Relaxed structures: SiGe5N8

Shear strain was applied to SiGe5N8 between [001] and [010]. The strain is the decrease of the right angle between them, in hundredths of a radian. Indices refer to the conventional cell of the ordered crystal (Pm). On the hexagonal axes of the simpler crystal in which Ge and Si aren't told apart, [001] is of the type <11-20> and [010] is of the type <0001>. Only the atoms relaxed in the strained cells.

SiGe5N8 (Pm), relaxed in HSE06 (VASP):
{"group": "Pm", "cell": {"a": 7.945, "b": 3.044, "c": 7.956, "beta": 119.89}, "sites": [["Ge", "1a", 0.1668, 0, 0.7641], ["Ge", "1a", 0.2341, 0, 0.4067], ["Ge", "1a", 0.5976, 0, 0.8251], ["Ge", "1b", 0.4083, 0.5, 0.1737], ["Ge", "1b", 0.8276, 0.5, 0.2367], ["N", "1a", 0.3322, 0, 0.0279], ["N", "1a", 0.3334, 0, 0.6677], ["N", "1a", 0.7015, 0, 0.6606], ["N", "1a", 0.9714, 0, 0.306], ["N", "1b", 0.0177, 0.5, 0.6967], ["N", "1b", 0.3003, 0.5, 0.3293], ["N", "1b", 0.6697, 0.5, 0.3426], ["N", "1b", 0.6738, 0.5, 0.9714], ["Si", "1b", 0.7658, 0.5, 0.5916]]}

SiGe5N8 (Pm), +1.8% shear strain between [001] and [010], relaxed in HSE06 (VASP):
14
Lattice="-3.9982 -0.036 6.8873 7.9562 0.0717 0.0019 0.0274 3.0444 0" pbc="T T T"
N 2.557 0.996 0.197
Ge 2.588 2.518 1.188
Si 5.656 2.574 1.615
N 6.446 1.047 2.058
N 1.085 2.504 2.246
N 4.055 2.556 2.276
Ge 0.21 0.987 2.772
Ge 3.747 2.555 4.077
N 0.004 0.989 4.592
N 2.874 1.039 4.6
N -2.545 2.491 4.821
Ge -1.68 0.963 5.275
Ge 1.43 1.023 5.74
N 1.499 2.544 6.767

SiGe5N8 (Pm), +1.8% shear strain between [001] and [010], relaxed in PBEsol (GPAW):
14
Lattice="-4.0329 -0.0363 6.9427 8.0233 0.0722 0.0007 0.0276 3.0672 0" pbc="T T T"
N 2.614 1.003 0.178
Ge 2.627 2.536 1.183
Si 5.714 2.593 1.65
N 6.503 1.055 2.096
N 1.111 2.522 2.252
N 4.095 2.577 2.295
Ge 0.228 0.994 2.792
Ge 3.75 2.574 4.106
N 0.002 0.994 4.626
N 2.862 1.047 4.627
N -2.588 2.51 4.852
Ge -1.705 0.97 5.298
Ge 1.424 1.03 5.805
N 1.518 2.563 6.844

SiGe5N8 (Pm), +1.8% shear strain between [001] and [010], relaxed in r2SCAN (VASP):
14
Lattice="-4.0127 -0.0361 6.908 7.9803 0.0719 -0.0009 0.0275 3.0522 0" pbc="T T T"
N 2.574 1 0.195
Ge 2.598 2.526 1.191
Si 5.674 2.58 1.621
N 6.46 1.049 2.066
N 1.089 2.51 2.249
N 4.07 2.564 2.28
Ge 0.209 0.989 2.778
Ge 3.753 2.561 4.086
N 0.002 0.991 4.604
N 2.873 1.041 4.606
N -2.558 2.499 4.836
Ge -1.688 0.967 5.289
Ge 1.432 1.024 5.757
N 1.506 2.549 6.791

SiGe5N8 (Pm), +3.6% shear strain between [001] and [010], relaxed in HSE06 (VASP):
14
Lattice="-3.9982 -0.0721 6.8873 7.9562 0.1433 0.0019 0.0548 3.0444 0" pbc="T T T"
N 2.563 1.001 0.196
Ge 2.609 2.522 1.188
Si 5.678 2.634 1.616
N 6.453 1.102 2.06
N 1.107 2.493 2.246
N 4.076 2.599 2.275
Ge 0.218 0.982 2.772
Ge 3.77 2.597 4.077
N 0.015 0.985 4.593
N 2.884 1.086 4.602
N -2.52 2.47 4.818
Ge -1.67 0.934 5.274
Ge 1.441 1.054 5.74
N 1.523 2.574 6.768

SiGe5N8 (Pm), +3.6% shear strain between [001] and [010], relaxed in PBEsol (GPAW):
14
Lattice="-4.0329 -0.0726 6.9427 8.0233 0.1444 0.0007 0.0552 3.0672 0" pbc="T T T"
N 2.617 1.007 0.177
Ge 2.648 2.54 1.183
Si 5.736 2.654 1.651
N 6.511 1.111 2.097
N 1.133 2.512 2.252
N 4.116 2.622 2.294
Ge 0.237 0.989 2.793
Ge 3.773 2.617 4.105
N 0.013 0.99 4.627
N 2.873 1.095 4.628
N -2.563 2.488 4.848
Ge -1.695 0.941 5.297
Ge 1.435 1.062 5.805
N 1.543 2.593 6.845

SiGe5N8 (Pm), +3.6% shear strain between [001] and [010], relaxed in r2SCAN (VASP):
14
Lattice="-4.0127 -0.0722 6.908 7.9803 0.1437 -0.0009 0.0549 3.0522 0" pbc="T T T"
N 2.577 1.004 0.194
Ge 2.618 2.529 1.19
Si 5.696 2.64 1.622
N 6.468 1.105 2.068
N 1.111 2.5 2.249
N 4.091 2.607 2.279
Ge 0.218 0.984 2.778
Ge 3.776 2.603 4.085
N 0.013 0.987 4.606
N 2.885 1.088 4.608
N -2.533 2.477 4.832
Ge -1.677 0.937 5.288
Ge 1.443 1.057 5.758
N 1.53 2.58 6.792

SiGe5N8 (Pm), +5.4% shear strain between [001] and [010], relaxed in HSE06 (VASP):
14
Lattice="-3.9982 -0.1081 6.8873 7.9562 0.215 0.0019 0.0821 3.0444 0" pbc="T T T"
N 2.566 1.005 0.195
Ge 2.63 2.526 1.187
Si 5.699 2.694 1.617
N 6.461 1.158 2.062
N 1.128 2.483 2.245
N 4.095 2.642 2.274
Ge 0.226 0.976 2.773
Ge 3.793 2.64 4.077
N 0.027 0.982 4.594
N 2.895 1.134 4.604
N -2.495 2.448 4.813
Ge -1.659 0.906 5.272
Ge 1.452 1.086 5.741
N 1.549 2.604 6.769

SiGe5N8 (Pm), +5.4% shear strain between [001] and [010], relaxed in PBEsol (GPAW):
14
Lattice="-4.0329 -0.1089 6.9427 8.0233 0.2166 0.0007 0.0828 3.0672 0" pbc="T T T"
N 2.617 1.011 0.176
Ge 2.668 2.543 1.182
Si 5.757 2.715 1.652
N 6.518 1.167 2.1
N 1.154 2.501 2.253
N 4.135 2.666 2.293
Ge 0.245 0.984 2.794
Ge 3.798 2.659 4.105
N 0.026 0.985 4.629
N 2.886 1.144 4.632
N -2.535 2.466 4.84
Ge -1.684 0.912 5.295
Ge 1.448 1.095 5.806
N 1.568 2.624 6.847

SiGe5N8 (Pm), +5.4% shear strain between [001] and [010], relaxed in r2SCAN (VASP):
14
Lattice="-4.0127 -0.1084 6.908 7.9803 0.2156 -0.0009 0.0824 3.0522 0" pbc="T T T"
N 2.58 1.007 0.192
Ge 2.639 2.531 1.189
Si 5.717 2.701 1.623
N 6.475 1.161 2.07
N 1.132 2.49 2.249
N 4.11 2.651 2.278
Ge 0.226 0.979 2.779
Ge 3.8 2.646 4.085
N 0.026 0.983 4.607
N 2.896 1.137 4.611
N -2.507 2.454 4.827
Ge -1.667 0.908 5.286
Ge 1.454 1.088 5.759
N 1.556 2.611 6.794
